Relaxed structures: Pd2In3

In Pd2In3, every In atom was replaced by Zn or Sn. Each began in the structure of Pd2In3, and the atoms and the lattice relaxed within its symmetry.

Pd2In3 (P-3m1), relaxed in BEEF-vdW (VASP):
{"group": "P-3m1", "cell": {"a": 4.663, "c": 5.668}, "sites": [["In", "1a", 0, 0, 0], ["In", "2d", "1/3", "2/3", 0.6443], ["Pd", "2d", "1/3", "2/3", 0.1481]]}

Pd2Zn3 (P-3m1), relaxed in PBEsol (VASP):
{"group": "P-3m1", "cell": {"a": 4.199, "c": 5.123}, "sites": [["Pd", "2d", "1/3", "2/3", 0.1552], ["Zn", "1a", 0, 0, 0], ["Zn", "2d", "1/3", "2/3", 0.6461]]}

Pd2Zn3 (P-3m1), relaxed in BEEF-vdW (VASP):
{"group": "P-3m1", "cell": {"a": 4.32, "c": 5.261}, "sites": [["Pd", "2d", "1/3", "2/3", 0.1563], ["Zn", "1a", 0, 0, 0], ["Zn", "2d", "1/3", "2/3", 0.6466]]}

Pd2Sn3 (P-3m1), unstable to distortion according to a learned potential, relaxed in PBEsol (VASP):
{"group": "P-3m1", "cell": {"a": 4.507, "c": 5.973}, "sites": [["Pd", "2d", "1/3", "2/3", 0.1804], ["Sn", "1a", 0, 0, 0], ["Sn", "2d", "1/3", "2/3", 0.6558]]}

Pd2Sn3 (P-3m1), unstable to distortion according to a learned potential, relaxed in BEEF-vdW (VASP):
{"group": "P-3m1", "cell": {"a": 4.626, "c": 6.132}, "sites": [["Pd", "2d", "1/3", "2/3", 0.1812], ["Sn", "1a", 0, 0, 0], ["Sn", "2d", "1/3", "2/3", 0.6573]]}

Pd2Sn3 (P-3m1), held on the lattice of Pd2In3, relaxed in r2SCAN (VASP):
{"group": "P-3m1", "cell": {"a": 4.56, "c": 5.568}, "sites": [["Pd", "2d", "1/3", "2/3", 0.1728], ["Sn", "1a", 0, 0, 0], ["Sn", "2d", "1/3", "2/3", 0.6578]]}

Pd2Sn3 (P-3m1), held on the lattice of Pd2In3, relaxed in PBEsol (VASP):
{"group": "P-3m1", "cell": {"a": 4.529, "c": 5.527}, "sites": [["Pd", "2d", "1/3", "2/3", 0.1669], ["Sn", "1a", 0, 0, 0], ["Sn", "2d", "1/3", "2/3", 0.6555]]}

Pd2Sn3 (P-3m1), held on the lattice of Pd2In3, relaxed in BEEF-vdW (VASP):
{"group": "P-3m1", "cell": {"a": 4.663, "c": 5.668}, "sites": [["Pd", "2d", "1/3", "2/3", 0.1683], ["Sn", "1a", 0, 0, 0], ["Sn", "2d", "1/3", "2/3", 0.6569]]}
